Relaxed structures: CdIn2Te4

In CdIn2Te4, every Te atom was replaced by S or Se. Each began in the structure of CdIn2Te4, and the atoms and the lattice relaxed within its symmetry.

CdIn2Te4 (I4/m), relaxed in PBEsol+D3(BJ) (GPAW):
{"group": "I4/m", "cell": {"a": 7.83, "c": 7.054}, "sites": [["Cd", "2a", 0, 0, 0], ["In", "4d", 0, 0.5, 0.25], ["Te", "8h", 0.1889, 0.7031, 0.5]]}

CdIn2S4 (I4/m), relaxed in HSE06 (our DFT code):
{"group": "I4/m", "cell": {"a": 7.485, "c": 6.701}, "sites": [["Cd", "2a", 0, 0, 0], ["In", "4d", 0, 0.5, 0.25], ["S", "8h", 0.1593, 0.3127, 0]]}

CdIn2S4 (I4/m), relaxed in PBEsol (our DFT code):
{"group": "I4/m", "cell": {"a": 7.277, "c": 6.64}, "sites": [["Cd", "2a", 0, 0, 0], ["In", "4d", 0, 0.5, 0.25], ["S", "8h", 0.1737, 0.3128, 0]]}

CdIn2S4 (I4/m), relaxed in r2SCAN (our DFT code):
{"group": "I4/m", "cell": {"a": 7.394, "c": 6.692}, "sites": [["Cd", "2a", 0, 0, 0], ["In", "4d", 0, 0.5, 0.25], ["S", "8h", 0.1674, 0.3137, 0]]}

CdIn2Se4 (I4/m), relaxed in HSE06 (our DFT code):
{"group": "I4/m", "cell": {"a": 7.81, "c": 6.924}, "sites": [["Cd", "2a", 0, 0, 0], ["In", "4d", 0, 0.5, 0.25], ["Se", "8h", 0.1655, 0.3111, 0]]}

CdIn2Se4 (I4/m), relaxed in PBEsol (our DFT code):
{"group": "I4/m", "cell": {"a": 7.59, "c": 6.848}, "sites": [["Cd", "2a", 0, 0, 0], ["In", "4d", 0, 0.5, 0.25], ["Se", "8h", 0.1801, 0.3111, 0]]}

CdIn2Se4 (I4/m), relaxed in r2SCAN (our DFT code):
{"group": "I4/m", "cell": {"a": 7.738, "c": 6.92}, "sites": [["Cd", "2a", 0, 0, 0], ["In", "4d", 0, 0.5, 0.25], ["Se", "8h", 0.1716, 0.312, 0]]}

CdIn2Se4 (I4/m), relaxed in PBEsol+D3(BJ) (GPAW):
{"group": "I4/m", "cell": {"a": 7.327, "c": 6.742}, "sites": [["Cd", "2a", 0, 0, 0], ["In", "4d", 0, 0.5, 0.25], ["Se", "8h", 0.1861, 0.696, 0.5]]}
